Computed properties of Ti6W5Ru (Immm)

Ti6W5Ru was modelled from Ta6W5Ru (Immm) by replacing Ta by Ti.

How was it computed?
The geometry is from r2SCAN (VASP, 450 eV cutoff) under symmetry constraints. Values from PBEsol (VASP) and the machine-learned potential PET-OMat-S follow a separate relaxation.

Computing times, on virtual CPUs of a shared Intel Xeon server
Method | k-points | One run
r2SCAN (VASP) | 7×7×7 | 3.8 min on 6 CPUs
PBEsol (VASP) | 7×7×7 | 3.5 min on 4 CPUs
MGGAC (VASP) | 7×7×7 | 5.1 min on 4 CPUs
PET-OMat-S | n/a | under 1 s on 1 CPU
One run is the wall time to compute the 12-atom cell from scratch, at fixed geometry with those k-points, plus any analysis of its bands, orbitals and charges, which differs between methods.

The density of states is a broadened average over interpolated bands, and can be 20% or more from the value at the Fermi level itself.

Where are the atoms?
The crystal is orthorhombic (Immm). Its primitive cell in POSCAR format:
Ti6W5Ru
1.0
-4.4472 0 0
0 6.3648 0
2.2236 -3.1824 -6.6469
Ru Ti W
1 6 5
Direct
0.5 0.5 0
0 0.2574 0
0 0.7426 0
0.663 0.9091 0.326
0.337 0.0909 0.674
0.663 0.4168 0.326
0.337 0.5832 0.674
0.5 0 0
0.8342 0.8342 0.6685
0.1658 0.1658 0.3315
0.1746 0.6746 0.3491
0.8254 0.3254 0.6509

What is known of its stability?
At 0 K, PET-OMat-S finds no imaginary vibration in a supercell of 48 atoms.

What does the calculation predict?
Property | r2SCAN | PBEsol | PET-OMat-S
Formation energy (eV/atom) | −0.036 | −0.062 | −0.047
Volume per atom (Å³) | 15.68 | 15.26 | 15.80
Bulk modulus (GPa) | n/a | n/a | 183
Density of states within 0.4 eV of E_F (states/eV per atom) | 1.24 | 1.26 | n/a

It has no band gap in r2SCAN, and the states at the Fermi level are mainly W d and Ti d.